Relaxed structures: Cs2AgAlCl6

One point defect at a time was put into Cs2AgAlCl6: Ag vacancy; Ag-on-Al antisite; Cs vacancy. The perfect cell has 40 atoms. Its lattice was held, and the atoms relaxed.

A neutral Ag vacancy in Cs2AgAlCl6 (Fm-3m), 40-atom cell, spin-polarized, relaxed in PBEsol:
{"group": "Pm-3m", "cell": {"a": 10.098}, "sites": [["Ag", "3d", 0, 0, 0.5], ["Al", "1a", 0, 0, 0], ["Al", "3c", 0, 0.5, 0.5], ["Cl", "6e", 0, 0, 0.2323], ["Cl", "6f", 0.2221, 0.5, 0.5], ["Cl", "12h", 0, 0.2614, 0.5], ["Cs", "8g", 0.2531, 0.2531, 0.2531]]}

A neutral Ag-on-Al antisite in Cs2AgAlCl6 (Fm-3m), 40-atom cell, relaxed in PBEsol:
{"group": "Pm-3m", "cell": {"a": 10.098}, "sites": [["Ag", "1a", 0, 0, 0], ["Ag", "1b", 0.5, 0.5, 0.5], ["Ag", "3d", 0, 0, 0.5], ["Al", "3c", 0, 0.5, 0.5], ["Cl", "6e", 0, 0, 0.2547], ["Cl", "6f", 0.2326, 0.5, 0.5], ["Cl", "12h", 0, 0.2686, 0.5], ["Cs", "8g", 0.2494, 0.2494, 0.2494]]}

A neutral Cs vacancy in Cs2AgAlCl6 (Fm-3m), 40-atom cell, spin-polarized, relaxed in PBEsol:
{"group": "P-43m", "cell": {"a": 10.098}, "sites": [["Ag", "4e", 0.2544, 0.2544, 0.2544], ["Al", "4e", 0.2508, 0.2508, 0.7492], ["Cl", "12i", 0.0152, 0.2487, 0.7513], ["Cl", "12i", 0.2469, 0.2469, 0.5181], ["Cs", "1a", 0, 0, 0], ["Cs", "3c", 0, 0.5, 0.5], ["Cs", "3d", 0, 0, 0.5]]}
